Computed properties of Sn2GeC2 (R3m)

This crystal was built from Sn2GeSi2 (R3m; itself made from Si by substitution) by replacing Si by C.

Method
The geometry is from PBE (VASP, 520 eV cutoff) under symmetry constraints. Values from the machine-learned potential MACE-MPA-0 follow a separate relaxation.

Computing times, on virtual CPUs of a shared server
Method | k-points | One run
PBE (VASP) | 9×9×9 | 3.5 min on 8 CPUs
TPSS (VASP) | 9×9×9 | 31 min on 2 CPUs
MACE-MPA-0 | n/a | under 1 s on 1 CPU
One run is the wall time to compute the 10-atom cell from scratch, at fixed geometry with those k-points, plus any analysis of its bands, orbitals and charges, which differs between methods.

An atom moved by 1.5 Å as the cell relaxed, so its bonds may not be those that it was built with. The cell's proportions changed by 55% as it relaxed. A machine-learned potential finds that this structure, once disturbed, distorts and gains at least 184 meV per atom. The density of states is a broadened average over interpolated bands, and can be 20% or more from the value at the Fermi level itself. The formation energy's elemental references include diamond-cubic C.

Properties
Formation energy (eV/atom): PBE gives 0.702, MACE-MPA-0 gives 0.688
Volume per atom (Å³): PBE gives 17.58, MACE-MPA-0 gives 17.02
Density of states at E_F (states/eV per atom): PBE gives 0.26

It has no band gap in PBE.

Stability
At 0 K, MACE-MPA-0 finds a vibration that is very soft or unstable. In PBE it is unstable against its elements.

Structure
The crystal is trigonal, R3m (No. 160, hexagonal axes), with a = 3.138 Å, c = 61.850 Å. Its sites are C 3a (0, 0, 0.0997), 3a (0, 0, 0.2585), 3a (0, 0, 0.9173), 3a (0, 0, 0.6351); Ge 3a (0, 0, 0.4441), 3a (0, 0, 0.2909); Sn 3a (0, 0, 0.0635), 3a (0, 0, 0.6713), 3a (0, 0, 0.8804), 3a (0, 0, 0.4892).